Relaxed structures: Ga2Al4N3P3

One point defect at a time was put into Ga2Al4N3P3: N vacancy (site 2 of 3); Ga vacancy (3-fold site); P-on-Ga antisite (4-fold site). The perfect cell has 24 atoms. Its lattice was held, and the atoms relaxed.

Ga2Al4N3P3 (Cm), relaxed in r2SCAN+D3(BJ):
{"group": "Cm", "cell": {"a": 18.066, "b": 3.479, "c": 5.681, "beta": 90.25}, "sites": [["Al", "2a", 0.1246, 0, 0.5404], ["Al", "2a", 0.2062, 0, 0.0371], ["Al", "2a", 0.4057, 0.5, 0.9674], ["Al", "2a", 0.4451, 0, 0.5461], ["Ga", "2a", 0.0591, 0.5, 0.9675], ["Ga", "2a", 0.2619, 0.5, 0.4693], ["N", "2a", 0.1122, 0, 0.8745], ["N", "2a", 0.2134, 0, 0.3706], ["N", "2a", 0.4517, 0, 0.8766], ["P", "2a", 0.0601, 0.5, 0.3792], ["P", "2a", 0.2753, 0.5, 0.8789], ["P", "2a", 0.3849, 0.5, 0.3726]]}

A neutral N vacancy (site 2 of 3) in Ga2Al4N3P3 (Cm), 24-atom cell, relaxed in r2SCAN:
23
Lattice="-0.0091 -3.4939 -5.7027 0.0091 -3.4939 5.7027 -9.0742 1.747 -0.0148" pbc="T T T"
N -7.027 -1.745 -4.977
Al -1.005 -1.751 -3.12
Al -6.829 -1.746 -3.087
Ga -4.329 -3.504 -2.697
P -7.987 -3.494 -2.157
P -7.99 0.001 -2.158
P -2.097 -3.496 -2.132
N -5.207 -1.746 -2.136
Al -5.294 -1.749 -0.258
Al -5.361 -5.24 -0.238
Al -1.69 -3.491 0.177
Al -1.708 -0.004 0.17
Ga -7.946 -3.527 0.258
Ga -7.944 0.033 0.258
N -0.899 -5.253 0.703
P -4.088 -3.504 0.668
N -0.896 -1.736 0.702
P -4.098 0.01 0.671
Al -6.842 -1.747 2.583
Al -0.991 -1.744 2.583
Ga -4.32 -3.484 3.001
P -2.087 -3.493 3.562
N -5.221 -1.747 3.552

A neutral N vacancy (site 2 of 3) in Ga2Al4N3P3 (Cm), 24-atom cell, relaxed in PBEsol:
23
Lattice="-0.014 -3.4875 -5.7012 0.014 -3.4875 5.7012 -9.0579 1.7438 -0.0226" pbc="T T T"
N -7.023 -1.742 -4.985
Al -6.819 -1.744 -3.096
Al -1.002 -1.746 -3.12
Ga -4.332 -3.493 -2.693
P -7.969 -3.496 -2.156
P -7.971 0.008 -2.158
P -2.1 -3.489 -2.131
N -5.202 -1.744 -2.132
Al -5.355 -5.23 -0.251
Al -5.323 -1.746 -0.249
Al -1.68 -3.484 0.179
Al -1.698 -0.004 0.175
Ga -7.926 -3.514 0.255
Ga -7.926 0.032 0.252
N -0.885 -5.239 0.695
P -4.079 -3.497 0.666
N -0.881 -1.736 0.695
P -4.09 0.008 0.67
Al -6.815 -1.744 2.535
Al -0.983 -1.742 2.582
Ga -4.319 -3.483 3.004
N -5.208 -1.745 3.539
P -2.087 -3.486 3.564

A neutral N vacancy (site 2 of 3) in Ga2Al4N3P3 (Cm), 24-atom cell, relaxed in r2SCAN+D3(BJ):
23
Lattice="-0.0121 -3.4787 -5.6813 0.0121 -3.4787 5.6813 -9.033 1.7394 -0.0196" pbc="T T T"
N -6.998 -1.738 -4.964
Al -6.8 -1.739 -3.08
Al -1.001 -1.743 -3.108
Ga -4.314 -3.486 -2.687
P -7.951 -3.482 -2.152
P -7.953 0.004 -2.153
P -2.09 -3.48 -2.123
N -5.187 -1.739 -2.125
Al -5.293 -1.741 -0.251
Al -5.335 -5.217 -0.243
Al -1.681 -3.475 0.177
Al -1.697 -0.004 0.17
Ga -7.905 -3.507 0.253
Ga -7.903 0.031 0.252
N -0.889 -5.228 0.697
P -4.069 -3.487 0.664
N -0.885 -1.731 0.697
P -4.078 0.007 0.667
Al -6.805 -1.739 2.551
Al -0.984 -1.737 2.573
Ga -4.302 -3.472 2.991
N -5.195 -1.74 3.532
P -2.078 -3.478 3.55

A neutral Ga vacancy (3-fold site) in Ga2Al4N3P3 (Cm), 24-atom cell, spin-polarized, relaxed in r2SCAN (doubtful: the result may have an error that comes from the set-up or the analysis):
23
Lattice="-0.0091 -3.4939 -5.7027 0.0091 -3.4939 5.7027 -9.0742 1.747 -0.0148" pbc="T T T"
N -6.902 -2.051 -4.962
Al -1.027 -1.755 -3.176
Al -6.822 -1.851 -3.126
Ga -4.285 -3.491 -2.698
P -7.996 0.009 -2.272
N -5.202 -1.744 -2.163
P -2.063 -3.515 -2.1
P -7.986 -3.487 -1.87
Al -5.382 -5.238 -0.269
Al -5.422 -1.752 -0.292
Ga -8.018 -0.001 0.109
Al -1.714 -3.522 0.204
Al -1.663 0 0.184
N -1.233 -5.258 0.732
P -4.111 -3.458 0.67
N -0.864 -1.759 0.725
N -6.895 -1.43 0.75
P -4.044 -0.021 0.667
Al -0.86 -1.756 2.614
Al -6.807 -1.625 2.586
Ga -4.326 -3.482 3
P -2.083 -3.487 3.584
N -5.192 -1.737 3.555

A neutral Ga vacancy (3-fold site) in Ga2Al4N3P3 (Cm), 24-atom cell, spin-polarized, relaxed in PBEsol (doubtful):
23
Lattice="-0.014 -3.4875 -5.7012 0.014 -3.4875 5.7012 -9.0579 1.7438 -0.0226" pbc="T T T"
N -6.921 -2.006 -4.981
Al -6.824 -1.859 -3.164
Ga -4.29 -3.491 -2.712
P -7.982 0.013 -2.252
N -5.199 -1.745 -2.19
P -2.065 -3.515 -2.097
P -7.972 -3.461 -1.807
Al -5.393 -5.241 -0.269
Al -5.466 -1.782 -0.324
Ga -7.989 0.019 0.115
Al -1.679 -3.512 0.21
Al -1.651 -0.009 0.198
N -1.228 -5.247 0.727
P -4.083 -3.445 0.661
N -0.849 -1.759 0.719
N -6.893 -1.427 0.747
P -4.015 -0.076 0.655
Al -1.006 -5.234 2.518
Al -0.813 -1.752 2.606
Al -6.8 -1.592 2.574
Ga -4.326 -3.474 2.993
N -5.183 -1.735 3.55
P -2.079 -3.468 3.592

A neutral Ga vacancy (3-fold site) in Ga2Al4N3P3 (Cm), 24-atom cell, spin-polarized, relaxed in r2SCAN+D3(BJ) (doubtful: the result may have an error that comes from the set-up or the analysis):
23
Lattice="-0.0121 -3.4787 -5.6813 0.0121 -3.4787 5.6813 -9.033 1.7394 -0.0196" pbc="T T T"
N -6.884 -2.032 -4.949
Al -1.018 -1.748 -3.171
Al -6.798 -1.847 -3.118
Ga -4.268 -3.477 -2.695
P -7.961 0.01 -2.263
N -5.18 -1.738 -2.162
P -2.055 -3.499 -2.094
P -7.952 -3.47 -1.838
Al -5.362 -5.212 -0.271
Al -5.405 -1.75 -0.296
Ga -7.983 0.001 0.102
Al -1.697 -3.503 0.202
Al -1.651 -0.003 0.183
N -1.213 -5.234 0.719
P -4.085 -3.443 0.664
N -0.859 -1.752 0.723
N -6.874 -1.43 0.743
P -4.023 -0.026 0.657
Al -0.846 -1.749 2.608
Al -6.78 -1.613 2.573
Ga -4.308 -3.467 2.985
N -5.167 -1.728 3.537
P -2.073 -3.474 3.571

A neutral P-on-Ga antisite (4-fold site) in Ga2Al4N3P3 (Cm), 24-atom cell, relaxed in r2SCAN (doubtful: the result may have an error that comes from the set-up or the analysis):
24
Lattice="-0.0091 -3.4939 -5.7027 0.0091 -3.4939 5.7027 -9.0742 1.747 -0.0148" pbc="T T T"
N -6.987 -1.721 -4.98
Al -6.812 -1.843 -3.033
Ga -4.271 -3.507 -2.758
P -8.099 -3.586 -2.175
P -7.961 -0.03 -2.175
P -2.073 -3.431 -2.121
N -5.459 -2.367 -1.927
Al -5.276 -5.17 -0.19
Al -5.347 -1.828 -0.216
Al -1.717 0.067 0.112
Ga -7.985 -3.478 0.168
Al -1.658 -3.428 0.183
Ga -7.954 0.037 0.173
P -4.075 -0.012 0.597
N -0.872 -5.2 0.699
N -7.031 -1.743 0.734
N -0.85 -1.659 0.652
P -3.97 -3.43 0.842
Al -1.027 -1.675 2.527
Al -1 -5.177 2.579
Al -6.805 -1.753 2.625
P -4.391 -3.317 3.036
P -2.203 -3.389 3.475
N -5.064 -1.76 3.504

A neutral P-on-Ga antisite (4-fold site) in Ga2Al4N3P3 (Cm), 24-atom cell, relaxed in PBEsol (doubtful: the result may have an error that comes from the set-up or the analysis):
24
Lattice="-0.014 -3.4875 -5.7012 0.014 -3.4875 5.7012 -9.0579 1.7438 -0.0226" pbc="T T T"
N -6.981 -1.71 -4.988
Al -6.801 -1.84 -3.046
Ga -4.26 -3.517 -2.776
P -8.098 -3.584 -2.173
P -7.946 -0.033 -2.176
P -2.076 -3.418 -2.111
N -5.456 -2.39 -1.928
Al -5.268 -5.138 -0.211
Al -5.332 -1.826 -0.218
Al -1.697 0.074 0.102
Ga -7.964 -3.465 0.168
Al -1.647 -3.419 0.194
Ga -7.931 0.043 0.171
N -0.84 -1.649 0.642
P -4.06 -0.004 0.576
N -0.862 -5.186 0.694
N -7.021 -1.731 0.724
P -3.958 -3.427 0.862
Al -1.034 -1.665 2.519
Al -0.994 -5.16 2.578
Al -6.788 -1.746 2.616
P -4.41 -3.346 3.055
P -2.213 -3.382 3.469
N -5.05 -1.767 3.496

A neutral P-on-Ga antisite (4-fold site) in Ga2Al4N3P3 (Cm), 24-atom cell, relaxed in r2SCAN+D3(BJ) (doubtful: the result may have an error that comes from the set-up or the analysis):
24
Lattice="-0.0121 -3.4787 -5.6813 0.0121 -3.4787 5.6813 -9.033 1.7394 -0.0196" pbc="T T T"
N -6.957 -1.71 -4.966
Al -6.78 -1.832 -3.027
Ga -4.25 -3.496 -2.755
P -8.069 -3.569 -2.17
P -7.927 -0.029 -2.167
P -2.066 -3.415 -2.11
N -5.439 -2.368 -1.917
Al -5.251 -5.141 -0.2
Al -5.32 -1.819 -0.215
Al -1.705 0.069 0.109
Ga -7.946 -3.461 0.163
Al -1.647 -3.413 0.184
Ga -7.914 0.039 0.171
N -0.845 -1.65 0.647
P -4.053 -0.008 0.589
N -0.866 -5.177 0.694
N -7 -1.733 0.728
P -3.948 -3.416 0.838
Al -1.027 -1.666 2.516
Al -0.993 -5.153 2.569
Al -6.774 -1.743 2.612
P -4.376 -3.313 3.021
P -2.198 -3.377 3.462
N -5.039 -1.756 3.487
